Relaxed structures: Pb2SnTiO6

Hydrostatic pressure was applied to Pb2SnTiO6. The atoms and the lattice relaxed at each pressure.

Pb2SnTiO6 (Fm-3m), at 1.5 GPa, relaxed in PBEsol:
{"group": "Fm-3m", "cell": {"a": 7.969}, "sites": [["O", "24e", 0, 0, 0.2439], ["Pb", "8c", 0.25, 0.25, 0.25], ["Sn", "4b", 0, 0, 0.5], ["Ti", "4a", 0, 0, 0]]}

Pb2SnTiO6 (Fm-3m), at 3 GPa, relaxed in PBEsol:
{"group": "Fm-3m", "cell": {"a": 7.948}, "sites": [["O", "24e", 0, 0, 0.2439], ["Pb", "8c", 0.25, 0.25, 0.25], ["Sn", "4b", 0, 0, 0.5], ["Ti", "4a", 0, 0, 0]]}

Pb2SnTiO6 (Fm-3m), at 4.5 GPa, relaxed in PBEsol:
{"group": "Fm-3m", "cell": {"a": 7.928}, "sites": [["O", "24e", 0, 0, 0.2439], ["Pb", "8c", 0.25, 0.25, 0.25], ["Sn", "4b", 0, 0, 0.5], ["Ti", "4a", 0, 0, 0]]}

Pb2SnTiO6 (Fm-3m), at 6 GPa, relaxed in PBEsol:
{"group": "Fm-3m", "cell": {"a": 7.908}, "sites": [["O", "24e", 0, 0, 0.2439], ["Pb", "8c", 0.25, 0.25, 0.25], ["Sn", "4b", 0, 0, 0.5], ["Ti", "4a", 0, 0, 0]]}
